Relaxed structures: Al4TeSeS2

In Al4TeSeS2, one Al atom in 16 (site 3 of 4) was replaced by Si, Zn or Sn. All runs used one cell of 32 atoms, in which the atoms and the lattice relaxed.

Si substituting for Al (site 3 of 4) in Al4TeSeS2 (P3m1), 1 in 16, spin-polarized, relaxed in PBE+D3(BJ) (GPAW):
{"group": "P3m1", "cell": {"a": 7.454, "c": 16.063}, "sites": [["Al", "1a", 0, 0, 0.0825], ["Al", "1b", "1/3", "2/3", 0.4123], ["Al", "1b", "1/3", "2/3", 0.5711], ["Al", "3d", 0.3338, 0.1669, 0.4122], ["Al", "3d", 0.3339, 0.1669, 0.5713], ["Al", "3d", 0.5037, 0.0075, 0.0828], ["Al", "3d", 0.504, 0.008, 0.9251], ["S", "1c", "2/3", "1/3", 0.1486], ["S", "1c", "2/3", "1/3", 0.8589], ["S", "3d", 0.161, 0.3221, 0.8678], ["S", "3d", 0.1655, 0.331, 0.1403], ["Se", "1a", 0, 0, 0.3392], ["Se", "3d", 0.0004, 0.5002, 0.3388], ["Si", "1a", 0, 0, 0.9266], ["Te", "1a", 0, 0, 0.6611], ["Te", "3d", 0.0006, 0.5003, 0.6617]]}

Zn substituting for Al (site 3 of 4) in Al4TeSeS2 (P3m1), 1 in 16, relaxed in PBE+D3(BJ) (GPAW):
{"group": "P3m1", "cell": {"a": 7.455, "c": 15.904}, "sites": [["Al", "1a", 0, 0, 0.0824], ["Al", "1b", "1/3", "2/3", 0.4118], ["Al", "1b", "1/3", "2/3", 0.5726], ["Al", "3d", 0.0025, 0.5012, 0.0822], ["Al", "3d", 0.0082, 0.5041, 0.9206], ["Al", "3d", 0.3327, 0.1664, 0.5726], ["Al", "3d", 0.3333, 0.1666, 0.4119], ["S", "1c", "2/3", "1/3", 0.1428], ["S", "1c", "2/3", "1/3", 0.8652], ["S", "3d", 0.1667, 0.3334, 0.1457], ["S", "3d", 0.1681, 0.3362, 0.8615], ["Se", "1a", 0, 0, 0.3384], ["Se", "3d", 0.5, 0, 0.3384], ["Te", "1a", 0, 0, 0.6657], ["Te", "3d", 0.5, 0, 0.6651], ["Zn", "1a", 0, 0, 0.9272]]}

Sn substituting for Al (site 3 of 4) in Al4TeSeS2 (P3m1), 1 in 16, spin-polarized, relaxed in PBE+D3(BJ) (GPAW):
{"group": "P3m1", "cell": {"a": 7.498, "c": 16.134}, "sites": [["Al", "1a", 0, 0, 0.1032], ["Al", "1b", "1/3", "2/3", 0.4115], ["Al", "1b", "1/3", "2/3", 0.5697], ["Al", "3d", 0.3314, 0.1657, 0.5698], ["Al", "3d", 0.3328, 0.1664, 0.4115], ["Al", "3d", 0.5003, 0.0005, 0.9238], ["Al", "3d", 0.5028, 0.0055, 0.0823], ["S", "1c", "2/3", "1/3", 0.145], ["S", "1c", "2/3", "1/3", 0.8636], ["S", "3d", 0.1697, 0.3394, 0.1458], ["S", "3d", 0.1747, 0.3494, 0.8602], ["Se", "1a", 0, 0, 0.3383], ["Se", "3d", 0.5001, 0.0002, 0.3393], ["Sn", "1a", 0, 0, 0.9348], ["Te", "1a", 0, 0, 0.6603], ["Te", "3d", 0.5002, 0.0004, 0.6585]]}
